Sr4NbSb3O14 (Cm)

This crystal was derived from Sr2Nb2O7 (Cmc21) by replacing 75% of the Nb by Sb in an ordered pattern.

The geometry is from r2SCAN (VASP, 520 eV cutoff) under symmetry constraints. Single-point runs followed with the hybrid HSE06 (VASP).

Computing times, on virtual CPUs of a shared Intel Xeon server
Method | k-points | One run
r2SCAN (VASP) | 5×4×5 | 4 min on 12 CPUs
LAK (VASP) | 5×4×5 | 13 min on 6 CPUs
PBEsol0 (VASP) | 3×2×3 | 23 min on 16 CPUs
HSE06 (VASP) | 3×2×3 | 23 min on 16 CPUs
One run is the wall time to compute the 22-atom cell from scratch, at fixed geometry with those k-points, plus any analysis of its bands, orbitals and charges, which differs between methods.

The relaxed crystal lies within 0.1 Å of the higher symmetry Amm2. In a test of crystals so near a higher symmetry, about one in twenty had stopped over 1 meV per atom short of its minimum. Spin-orbit coupling is left out of the properties listed below, though the crystal holds Sb.

The crystal is monoclinic (Cm). Its primitive cell in extended XYZ format, in Å:
22
Lattice="3.954 0 0 0 -0.0013 5.6941 1.977 -13.7232 0.0029" pbc="T T T"
O 1.977 -12.454 5.666
O 3.954 -1.279 2.814
O 1.977 -9.74 2.818
O 3.954 -3.919 5.659
O 1.977 -5.605 1.335
O 3.954 -8.11 4.182
O 1.977 -5.594 4.27
O 3.954 -8.125 1.431
O 1.977 -2.703 1.344
O 3.954 -11.049 4.138
O 1.977 -2.691 4.294
O 3.954 -11.068 1.516
O 1.977 -0.001 1.348
O 3.954 -13.711 4.271
Sr 1.977 -12.253 2.823
Sr 3.954 -1.403 5.661
Sr 1.977 -7.83 5.653
Sr 3.954 -5.948 2.804
Sb 1.977 -4.304 5.655
Sb 3.954 -9.43 2.814
Sb 3.954 -12.238 5.665
Nb 1.977 -1.518 2.812

Property | Method and value
Band gap (eV) | r2SCAN gives 1.40, HSE06 gives 2.41
Formation energy (eV/atom) | r2SCAN gives −2.528
Volume per atom (Å³) | r2SCAN gives 14.04
Harmonic-mean electron mass (m_e) | r2SCAN gives 0.464

In r2SCAN the gap is direct; the valence edge is mainly O p; the conduction edge is mainly Sb s and O p. Local-orbital LDA in the program SIESTA disagrees on the band gap, giving 0.65 eV. The hybrid PBEsol0 in the program VASP disagrees on the band gap, giving 3.08 eV.

At 0 K, the machine-learned potential SevenNet-l3i5 finds no imaginary vibration at the zone centre.